Cubic MgRuIrSn from first principles

The starting structure is a calculated one from the Open Quantum Materials Database.

The geometry is from r2SCAN (our DFT code, 500 eV cutoff) under symmetry constraints. Values from the hybrid HSE06 (our DFT code) follow a separate relaxation.

Computing times, on virtual CPUs of a shared AMD EPYC server
Method | k-points | One run
r2SCAN (our DFT code) | 10×10×10 | 23 s on 1 CPU
TM (VASP) | 10×10×10 | not given
r2SCAN+SOC (our DFT code) | 10×10×10 | 40 s on 1 CPU
HSE06 (our DFT code) | 8×8×8 | 41 s on 4 CPUs
PBEsol+DMFT (w2dynamics) | 16×16×16 | not given
One run is the wall time to compute the 4-atom cell from scratch, at fixed geometry with those k-points, plus any analysis of its bands, orbitals and charges, which differs between methods. DMFT's k-points and times are for primitive cells, which can have fewer atoms, and one run covers its bands and all the iterations of its loop.

The plasma energy is the unscreened one, from the bands' slopes on the Fermi surface, which was sampled on a fine grid of its own, and not on the k-mesh. It is not the plasmon's energy, which is shifted by transitions between bands. Among metals that have been measured, Drude fits to optical data mostly come within 10% of such values for simple and noble metals. They are up to about 40% lower for transition metals and their compounds, and lower still for strongly correlated ones. Spin-orbit coupling can matter with Ir: in tests on metals with 5d elements, it lowered the plasma energy by 5% typically and 17% at most. The resistivity is only the part that phonons cause in a perfect, ordered crystal, by the Boltzmann equation with harmonic phonons and no thermal expansion. In tests, half of 74 compounds measured 1.1 to 2 times r2SCAN's value, or 1.2 to 2.1 times PBEsol's, in part from their defects. A quarter measured more, carbides often several times as much, and a few about a third less than was computed. Spin-orbit coupling is left out, and can matter with Ir: in tests with Ta, W, Re, Ir and Pt, leaving it out put the resistivity 4 to 36% low. HSE06 tends to make a metal's bands too wide and its moments too large, so a GGA is often nearer to measurement.

The crystal is cubic (F-43m). Its primitive cell in fractional coordinates:
a, b, c = 4.446, 4.446, 4.446 Å; α, β, γ = 60°, 60°, 60°
Mg 0 0 0
Ru 0.75 0.75 0.75
Sn 0.5 0.5 0.5
Ir 0.25 0.25 0.25

Property | Method and value
Formation energy (eV/atom) | r2SCAN gives −0.319, HSE06 gives −0.450
Volume per atom (Å³) | r2SCAN gives 15.54, HSE06 gives 15.38
Resistivity from phonons at 300 K (mean over directions), in μΩ cm | r2SCAN gives 3.46
Drude plasma energy (mean over directions), in eV | r2SCAN gives 5.99

It has no band gap in r2SCAN, and the states at the Fermi level are mainly Ru d and Ir d. It has none in HSE06 either. Dynamical mean-field theory (PBEsol+DMFT in w2dynamics; U = 4.7 eV and J = 0.62 eV on Ru d) describes the paramagnet at 600 K. Such results depend on U and J. The paramagnet is a Fermi liquid. It has a mass enhancement of 1.1 and no large unscreened d moment.

At 0 K, r2SCAN finds no imaginary vibration in a supercell of 256 atoms.